Cs2ZrBr6 (P-3m1)

Cs2ZrBr6 was modelled from Cs2ZrCl6 (P-3m1) by replacing Cl by Br.

r2SCAN: meta-GGA DFT (our DFT code), gave the structure
HSE06: hybrid DFT (VASP), at the r2SCAN geometry
PBEsol: plane-wave DFT (our DFT code), relaxed for itself

Computing times, on virtual CPUs of a shared AMD EPYC server
Method | k-points | One run
r2SCAN (our DFT code) | 4×4×4 | 36 s on 1 CPU
PBEsol (our DFT code) | 4×4×4 | 18 s on 1 CPU
r2SCAN+rVV10 (our DFT code) | 4×4×4 | 24 s on 1 CPU
rMGGAC (VASP) | 4×4×4 | not given
HSE06 (VASP) | 2×2×3 | not given
DD-RSH-CAM (our DFT code) | 2×2×3 | 46 s on 1 CPU
One run is the wall time to compute the 9-atom cell from scratch, at fixed geometry with those k-points, plus any analysis of its bands, orbitals and charges, which differs between methods. One run of DD-RSH-CAM (our DFT code) leaves out the run for its permittivity.

The formation energy's elemental references include the Br2 molecule.

Method | Band gap (eV) | Formation energy (eV/atom) | Volume per atom (Å³) | Mean static permittivity
r2SCAN | 3.17 | −2.034 | 36.44 | 7.7
HSE06 | 3.94 | n/a | n/a | n/a
PBEsol | 2.74 | −1.818 | 34.57 | 8.8

In r2SCAN the gap is nearly direct; the valence edge is mainly Br p; the conduction edge is mainly Zr d. The hybrid DD-RSH-CAM in our DFT code disagrees on the band gap, giving 5.40 eV. Local-orbital LDA in the program SIESTA disagrees on the volume per atom, giving 31.33 Å³.

A sample of this composition has been made, with a cell that fits Fm-3m (Abfalterer et al., 2020).

At 0 K, r2SCAN finds no imaginary vibration at the zone centre.

The crystal is trigonal (P-3m1). Its primitive cell in JSON:
{"lattice_angstrom": [[6.6616, 0.0, -3.8461], [-6.6616, 0.0, -3.8461], [0.0, 6.4004, 0.0]], "species": ["Br", "Br", "Br", "Br", "Br", "Br", "Zr", "Cs", "Cs"], "fractional": [[0.3257, 0.1628, 0.7655], [0.6743, 0.8372, 0.2345], [0.8372, 0.1628, 0.7655], [0.1628, 0.8372, 0.2345], [0.8372, 0.6743, 0.7655], [0.1628, 0.3257, 0.2345], [0.0, 0.0, 0.0], [0.6667, 0.3333, 0.2539], [0.3333, 0.6667, 0.7461]]}